Relaxed structures: SrMoF6

In SrMoF6, one Sr atom in 6 was replaced by Y, Ba or Lu. All runs used one cell of 48 atoms, in which the atoms and the lattice relaxed.

SrMoF6 (P312), spin-polarized, relaxed in r2SCAN:
{"group": "P312", "cell": {"a": 5.392, "c": 5.355}, "sites": [["F", "6l", 0.3762, 0.0459, 0.7222], ["Mo", "1f", "2/3", "1/3", 0.5], ["Sr", "1a", 0, 0, 0]]}

SrMoF6 (P312), spin-polarized, relaxed in PBEsol:
{"group": "P312", "cell": {"a": 5.441, "c": 5.282}, "sites": [["F", "6l", 0.3765, 0.0511, 0.7238], ["Mo", "1f", "2/3", "1/3", 0.5], ["Sr", "1a", 0, 0, 0]]}

SrMoF6 (P312), spin-polarized, relaxed in LC-ωPBE:
{"group": "P312", "cell": {"a": 5.466, "c": 5.354}, "sites": [["F", "6l", 0.379, 0.0537, 0.7219], ["Mo", "1f", "2/3", "1/3", 0.5], ["Sr", "1a", 0, 0, 0]]}

Y substituting for Sr in SrMoF6 (P312), 1 in 6, spin-polarized, relaxed in r2SCAN:
{"group": "R32", "cell": {"a": 9.329, "c": 31.717}, "sites": [["F", "18f", 0.0851, 0.2365, 0.2882], ["F", "18f", 0.0859, 0.2129, 0.958], ["F", "18f", 0.0915, 0.2377, 0.4542], ["F", "18f", 0.0938, 0.2262, 0.1203], ["F", "18f", 0.0941, 0.531, 0.45], ["F", "18f", 0.0947, 0.5334, 0.2866], ["Mo", "18f", 0.0039, 0.3263, 0.0826], ["Sr", "3b", 0, 0, 0.5], ["Sr", "6c", 0, 0, 0.1706], ["Sr", "6c", 0, 0, 0.3339], ["Y", "3a", 0, 0, 0]]}

Y substituting for Sr in SrMoF6 (P312), 1 in 6, spin-polarized, relaxed in PBEsol:
{"group": "R32", "cell": {"a": 9.385, "c": 31.392}, "sites": [["F", "18f", 0.0815, 0.2348, 0.2885], ["F", "18f", 0.0824, 0.2107, 0.9578], ["F", "18f", 0.0884, 0.2354, 0.4541], ["F", "18f", 0.0927, 0.2279, 0.1211], ["F", "18f", 0.094, 0.5306, 0.2874], ["F", "18f", 0.0952, 0.5282, 0.4506], ["Mo", "18f", 0.0043, 0.3265, 0.0826], ["Sr", "3b", 0, 0, 0.5], ["Sr", "6c", 0, 0, 0.1704], ["Sr", "6c", 0, 0, 0.334], ["Y", "3a", 0, 0, 0]]}

Ba substituting for Sr in SrMoF6 (P312), 1 in 6, spin-polarized, relaxed in r2SCAN:
{"group": "R32", "cell": {"a": 9.452, "c": 32.162}, "sites": [["Ba", "3a", 0, 0, 0], ["F", "18f", 0.0796, 0.516, 0.6186], ["F", "18f", 0.0823, 0.2258, 0.7876], ["F", "18f", 0.0838, 0.2312, 0.6194], ["F", "18f", 0.0909, 0.2384, 0.1208], ["F", "18f", 0.0965, 0.2288, 0.4522], ["F", "18f", 0.1015, 0.5391, 0.9537], ["Mo", "18f", 0.0035, 0.3448, 0.9162], ["Sr", "3b", 0, 0, 0.5], ["Sr", "6c", 0, 0, 0.163], ["Sr", "6c", 0, 0, 0.3323]]}

Ba substituting for Sr in SrMoF6 (P312), 1 in 6, spin-polarized, relaxed in PBEsol:
{"group": "R32", "cell": {"a": 9.492, "c": 31.855}, "sites": [["Ba", "3a", 0, 0, 0], ["F", "18f", 0.0793, 0.5162, 0.6198], ["F", "18f", 0.0812, 0.2314, 0.6203], ["F", "18f", 0.0834, 0.2273, 0.7884], ["F", "18f", 0.0864, 0.2351, 0.12], ["F", "18f", 0.0928, 0.2312, 0.4538], ["F", "18f", 0.099, 0.2309, 0.2869], ["Mo", "18f", 0.0046, 0.3436, 0.9163], ["Sr", "3b", 0, 0, 0.5], ["Sr", "6c", 0, 0, 0.1637], ["Sr", "6c", 0, 0, 0.3328]]}

Ba substituting for Sr in SrMoF6 (P312), 1 in 6, spin-polarized, relaxed in HSE06:
{"group": "R32", "cell": {"a": 9.586, "c": 32.011}, "sites": [["Ba", "3a", 0, 0, 0], ["F", "18f", 0.0794, 0.2301, 0.6192], ["F", "18f", 0.0799, 0.227, 0.7879], ["F", "18f", 0.0799, 0.5123, 0.6194], ["F", "18f", 0.0852, 0.2346, 0.1203], ["F", "18f", 0.0909, 0.2294, 0.4529], ["F", "18f", 0.0982, 0.2302, 0.2868], ["Mo", "18f", 0.004, 0.3438, 0.9162], ["Sr", "3b", 0, 0, 0.5], ["Sr", "6c", 0, 0, 0.1633], ["Sr", "6c", 0, 0, 0.3325]]}

Ba substituting for Sr in SrMoF6 (P312), 1 in 6, spin-polarized, relaxed in LC-ωPBE:
{"group": "R32", "cell": {"a": 9.618, "c": 31.978}, "sites": [["Ba", "3a", 0, 0, 0], ["F", "18f", 0.078, 0.2262, 0.7878], ["F", "18f", 0.08, 0.2305, 0.6192], ["F", "18f", 0.0804, 0.5115, 0.6191], ["F", "18f", 0.0867, 0.2347, 0.12], ["F", "18f", 0.0916, 0.2292, 0.4524], ["F", "18f", 0.0999, 0.2305, 0.2865], ["Mo", "18f", 0.0035, 0.3438, 0.9162], ["Sr", "3b", 0, 0, 0.5], ["Sr", "6c", 0, 0, 0.1629], ["Sr", "6c", 0, 0, 0.3321]]}

Lu substituting for Sr in SrMoF6 (P312), 1 in 6, spin-polarized, relaxed in r2SCAN:
{"group": "R32", "cell": {"a": 9.31, "c": 31.637}, "sites": [["F", "18f", 0.0838, 0.2376, 0.2885], ["F", "18f", 0.0841, 0.2094, 0.9588], ["F", "18f", 0.0898, 0.2386, 0.4543], ["F", "18f", 0.092, 0.5319, 0.4494], ["F", "18f", 0.094, 0.2241, 0.1204], ["F", "18f", 0.0945, 0.5356, 0.2864], ["Lu", "3a", 0, 0, 0], ["Mo", "18f", 0.0046, 0.3241, 0.0823], ["Sr", "3b", 0, 0, 0.5], ["Sr", "6c", 0, 0, 0.1715], ["Sr", "6c", 0, 0, 0.334]]}

Lu substituting for Sr in SrMoF6 (P312), 1 in 6, spin-polarized, relaxed in PBEsol:
{"group": "R32", "cell": {"a": 9.371, "c": 31.317}, "sites": [["F", "18f", 0.0801, 0.2356, 0.2888], ["F", "18f", 0.081, 0.2077, 0.9585], ["F", "18f", 0.0869, 0.2358, 0.4541], ["F", "18f", 0.093, 0.2262, 0.1212], ["F", "18f", 0.0933, 0.5287, 0.4502], ["F", "18f", 0.0935, 0.5324, 0.2873], ["Lu", "3a", 0, 0, 0], ["Mo", "18f", 0.005, 0.3246, 0.0823], ["Sr", "3b", 0, 0, 0.5], ["Sr", "6c", 0, 0, 0.1712], ["Sr", "6c", 0, 0, 0.334]]}
